Relaxed structures: NbSnS3Se

One point defect at a time was put into NbSnS3Se: S vacancy (site 1 of 3); Se vacancy; Nb interstitial. The perfect cell has 24 atoms. Its lattice was held, and the atoms relaxed.

A neutral S vacancy (site 1 of 3) in NbSnS3Se (P3m1), 24-atom cell, relaxed in PBE+D3(BJ) (VASP):
23
Lattice="7.0628 0 0 -3.5314 6.1166 0 0 0 11.8383" pbc="T T T"
Nb 1.739 1.029 1.344
Nb 3.497 4.092 1.343
Nb 5.261 1.036 1.373
Nb -0.037 4.092 1.373
Se -0.02 2.045 3.008
Se 3.493 2.062 3.012
Se -1.81 5.111 3.012
Se 1.742 5.105 3.019
S 0.008 6.106 5.824
S -1.446 2.868 5.933
S 0.016 0.009 5.95
S 1.761 3.031 5.95
Sn 3.665 2.106 7.196
Sn -1.762 4.94 7.196
Sn 1.755 5.098 7.436
Sn 0.282 1.87 8.036
S 3.532 4.072 8.902
S 5.017 1.024 8.98
S -0.149 4.309 8.98
S 7.023 0.019 11.74
S 1.725 3.075 11.74
S 3.503 0.011 11.776
S 5.271 3.068 11.764

A neutral Se vacancy in NbSnS3Se (P3m1), 24-atom cell, relaxed in PBE+D3(BJ) (VASP):
{"group": "P3m1", "cell": {"a": 7.063, "c": 11.838}, "sites": [["Nb", "1c", "2/3", "1/3", 0.1152], ["Nb", "3d", 0.1971, 0.3942, 0.1113], ["S", "1b", "1/3", "2/3", 0.4974], ["S", "1b", "1/3", "2/3", 0.9678], ["S", "1c", "2/3", "1/3", 0.7555], ["S", "3d", 0.1657, 0.3314, 0.7546], ["S", "3d", 0.3211, 0.1606, 0.0103], ["S", "3d", 0.3331, 0.1666, 0.4971], ["Se", "3d", 0.5005, 0.0011, 0.2607], ["Sn", "1a", 0, 0, 0.6257], ["Sn", "3d", 0.5001, 0.0002, 0.6267]]}

A neutral Nb interstitial in NbSnS3Se (P3m1), 24-atom cell, relaxed in PBE+D3(BJ) (VASP):
{"group": "P3m1", "cell": {"a": 7.063, "c": 11.838}, "sites": [["Nb", "1a", 0, 0, 0.1185], ["Nb", "1a", 0, 0, 0.3635], ["Nb", "3d", 0.0341, 0.5171, 0.1089], ["S", "1a", 0, 0, 0.7649], ["S", "1c", "2/3", "1/3", 0.0073], ["S", "1c", "2/3", "1/3", 0.503], ["S", "3d", 0.1589, 0.3177, 0.4948], ["S", "3d", 0.1635, 0.327, 0.9873], ["S", "3d", 0.502, 0.0041, 0.7643], ["Se", "1b", "1/3", "2/3", 0.2611], ["Se", "3d", 0.3508, 0.1754, 0.2484], ["Sn", "1b", "1/3", "2/3", 0.6413], ["Sn", "3d", 0.3349, 0.1674, 0.6356]]}
